Relaxed structures: SnSi2O6

Biaxial strain was applied to SnSi2O6 in the (001) plane. Positive strain is tensile. Indices refer to the conventional cell of the ordered crystal (C222). The atoms and the rest of the lattice relaxed, so that the only stress is the imposed one.

SnSi2O6 (C222), +1.5% biaxial strain in the (001) plane, relaxed in PBEsol (GPAW):
{"group": "C222", "cell": {"a": 5.319, "b": 9.686, "c": 5.762}, "sites": [["O", "4h", 0, 0.2315, 0.5], ["O", "8l", 0.2278, 0.3894, 0.1815], ["Si", "4k", 0.25, 0.25, 0.3395], ["Sn", "2b", 0, 0.5, 0]]}

SnSi2O6 (C222), +3% biaxial strain in the (001) plane, relaxed in PBEsol (GPAW):
{"group": "C222", "cell": {"a": 5.397, "b": 9.829, "c": 5.637}, "sites": [["O", "4h", 0, 0.232, 0.5], ["O", "8l", 0.2262, 0.3881, 0.1793], ["Si", "4k", 0.25, 0.25, 0.3392], ["Sn", "2b", 0, 0.5, 0]]}

SnSi2O6 (C222), +4.5% biaxial strain in the (001) plane, relaxed in PBEsol (GPAW):
{"group": "C222", "cell": {"a": 5.476, "b": 9.972, "c": 5.509}, "sites": [["O", "4h", 0, 0.2324, 0.5], ["O", "8l", 0.2247, 0.3869, 0.177], ["Si", "4k", 0.25, 0.25, 0.3388], ["Sn", "2b", 0, 0.5, 0]]}

SnSi2O6 (C222), +4.5% biaxial strain in the (001) plane, other dimensions held, relaxed in PBEsol (GPAW):
{"group": "C222", "cell": {"a": 5.476, "b": 9.972, "c": 5.884}, "sites": [["O", "4h", 0, 0.2275, 0.5], ["O", "8l", 0.2085, 0.3851, 0.1861], ["Si", "4k", 0.25, 0.25, 0.3441], ["Sn", "2b", 0, 0.5, 0]]}
